Relaxed structures: PdO

In PdO, one O atom in 16 was replaced by N or P. All runs used one cell of 32 atoms, in which the atoms and the lattice relaxed.

PdO (P42/mmc), relaxed in GAM (VASP):
{"group": "P4_2/mmc", "cell": {"a": 3.146, "c": 5.479}, "sites": [["O", "2e", 0, 0, 0.25], ["Pd", "2d", 0, 0.5, 0.5]]}

PdO (P42/mmc), relaxed in HSE06 (our DFT code):
{"group": "P4_2/mmc", "cell": {"a": 3.056, "c": 5.303}, "sites": [["O", "2e", 0, 0, 0.25], ["Pd", "2d", 0, 0.5, 0.5]]}

N substituting for O in PdO (P42/mmc), 1 in 16, relaxed in r2SCAN (our DFT code):
{"group": "I-42m", "cell": {"a": 8.603, "c": 10.76}, "sites": [["N", "2a", 0, 0, 0], ["O", "2b", 0, 0, 0.5], ["O", "4c", 0, 0.5, 0], ["O", "4d", 0, 0.5, 0.25], ["O", "4e", 0, 0, 0.2519], ["O", "8i", 0.2492, 0.2492, 0.7493], ["O", "8i", 0.2499, 0.2499, 0.9982], ["Pd", "8i", 0.1216, 0.1216, 0.1203], ["Pd", "8i", 0.1255, 0.1255, 0.6243], ["Pd", "16j", 0.1244, 0.3741, 0.8742]]}

N substituting for O in PdO (P42/mmc), 1 in 16, relaxed in PBEsol (our DFT code):
{"group": "I-42m", "cell": {"a": 8.539, "c": 10.736}, "sites": [["N", "2a", 0, 0, 0], ["O", "2b", 0, 0, 0.5], ["O", "4c", 0, 0.5, 0], ["O", "4d", 0, 0.5, 0.25], ["O", "4e", 0, 0, 0.252], ["O", "8i", 0.2496, 0.2496, 0.7494], ["O", "8i", 0.2497, 0.2497, 0.9986], ["Pd", "8i", 0.1216, 0.1216, 0.1205], ["Pd", "8i", 0.1257, 0.1257, 0.6244], ["Pd", "16j", 0.1245, 0.3743, 0.8743]]}

N substituting for O in PdO (P42/mmc), 1 in 16, relaxed in GAM (VASP):
{"group": "I-42m", "cell": {"a": 8.867, "c": 10.977}, "sites": [["N", "2a", 0, 0, 0], ["O", "2b", 0, 0, 0.5], ["O", "4c", 0, 0.5, 0], ["O", "4d", 0, 0.5, 0.25], ["O", "4e", 0, 0, 0.2522], ["O", "8i", 0.2497, 0.2497, 0.7486], ["O", "8i", 0.2498, 0.2498, 0.9975], ["Pd", "8i", 0.1204, 0.1204, 0.119], ["Pd", "8i", 0.1258, 0.1258, 0.6242], ["Pd", "16j", 0.1248, 0.3745, 0.8739]]}

N substituting for O in PdO (P42/mmc), 1 in 16, relaxed in r2SCAN+D3(BJ)-ATM (our DFT code):
{"group": "I-42m", "cell": {"a": 8.573, "c": 10.754}, "sites": [["N", "2a", 0, 0, 0], ["O", "2b", 0, 0, 0.5], ["O", "4c", 0, 0.5, 0], ["O", "4d", 0, 0.5, 0.25], ["O", "4e", 0, 0, 0.2519], ["O", "8i", 0.2493, 0.2493, 0.7493], ["O", "8i", 0.2499, 0.2499, 0.9983], ["Pd", "8i", 0.1216, 0.1216, 0.1204], ["Pd", "8i", 0.1255, 0.1255, 0.6244], ["Pd", "16j", 0.1244, 0.3741, 0.8742]]}

N substituting for O in PdO (P42/mmc), 1 in 16, relaxed in HSE06 (our DFT code):
{"group": "I-42m", "cell": {"a": 8.606, "c": 10.626}, "sites": [["N", "2b", 0, 0, 0.5], ["O", "2a", 0, 0, 0], ["O", "4c", 0, 0.5, 0], ["O", "4d", 0, 0.5, 0.25], ["O", "4e", 0, 0, 0.2486], ["O", "8i", 0.2485, 0.2485, 0.2499], ["O", "8i", 0.2499, 0.2499, 0.4984], ["Pd", "8i", 0.1219, 0.1219, 0.621], ["Pd", "8i", 0.1252, 0.1252, 0.1246], ["Pd", "16j", 0.1243, 0.3738, 0.3744]]}

P substituting for O in PdO (P42/mmc), 1 in 16, relaxed in r2SCAN (our DFT code):
{"group": "I-42m", "cell": {"a": 8.687, "c": 10.886}, "sites": [["O", "2b", 0, 0, 0.5], ["O", "4c", 0, 0.5, 0], ["O", "4d", 0, 0.5, 0.25], ["O", "4e", 0, 0, 0.2551], ["O", "8i", 0.2383, 0.2383, 0.7585], ["O", "8i", 0.2486, 0.2486, 0.503], ["P", "2a", 0, 0, 0], ["Pd", "8i", 0.1232, 0.1232, 0.6252], ["Pd", "8i", 0.1303, 0.1303, 0.1322], ["Pd", "16j", 0.1204, 0.3711, 0.8774]]}

P substituting for O in PdO (P42/mmc), 1 in 16, relaxed in PBEsol (our DFT code):
{"group": "I-42m", "cell": {"a": 8.615, "c": 10.873}, "sites": [["O", "2b", 0, 0, 0.5], ["O", "4c", 0, 0.5, 0], ["O", "4d", 0, 0.5, 0.25], ["O", "4e", 0, 0, 0.2549], ["O", "8i", 0.2383, 0.2383, 0.7588], ["O", "8i", 0.2488, 0.2488, 0.5033], ["P", "2a", 0, 0, 0], ["Pd", "8i", 0.1235, 0.1235, 0.6251], ["Pd", "8i", 0.1306, 0.1306, 0.1329], ["Pd", "16j", 0.1198, 0.3708, 0.8776]]}

P substituting for O in PdO (P42/mmc), 1 in 16, relaxed in GAM (VASP):
{"group": "I-42m", "cell": {"a": 8.954, "c": 11.092}, "sites": [["O", "2b", 0, 0, 0.5], ["O", "4c", 0, 0.5, 0], ["O", "4d", 0, 0.5, 0.25], ["O", "4e", 0, 0, 0.2553], ["O", "8i", 0.2402, 0.2402, 0.7572], ["O", "8i", 0.2485, 0.2485, 0.5025], ["P", "2a", 0, 0, 0], ["Pd", "8i", 0.1238, 0.1238, 0.6253], ["Pd", "8i", 0.1282, 0.1282, 0.1296], ["Pd", "16j", 0.1212, 0.3717, 0.8769]]}

P substituting for O in PdO (P42/mmc), 1 in 16, relaxed in r2SCAN+D3(BJ)-ATM (our DFT code):
{"group": "I-42m", "cell": {"a": 8.654, "c": 10.882}, "sites": [["O", "2a", 0, 0, 0], ["O", "4c", 0, 0.5, 0], ["O", "4d", 0, 0.5, 0.25], ["O", "4e", 0, 0, 0.245], ["O", "8i", 0.2383, 0.2383, 0.2585], ["O", "8i", 0.2485, 0.2485, 0.0029], ["P", "2b", 0, 0, 0.5], ["Pd", "8i", 0.1232, 0.1232, 0.1252], ["Pd", "8i", 0.1304, 0.1304, 0.6322], ["Pd", "16j", 0.1204, 0.3712, 0.3774]]}

P substituting for O in PdO (P42/mmc), 1 in 16, relaxed in HSE06 (our DFT code):
{"group": "I-42m", "cell": {"a": 8.698, "c": 10.752}, "sites": [["O", "2a", 0, 0, 0], ["O", "4c", 0, 0.5, 0], ["O", "4d", 0, 0.5, 0.25], ["O", "4e", 0, 0, 0.2456], ["O", "8i", 0.2376, 0.2376, 0.2591], ["O", "8i", 0.2486, 0.2486, 0.0033], ["P", "2b", 0, 0, 0.5], ["Pd", "8i", 0.1228, 0.1228, 0.1256], ["Pd", "8i", 0.1308, 0.1308, 0.6329], ["Pd", "16j", 0.1206, 0.371, 0.3777]]}
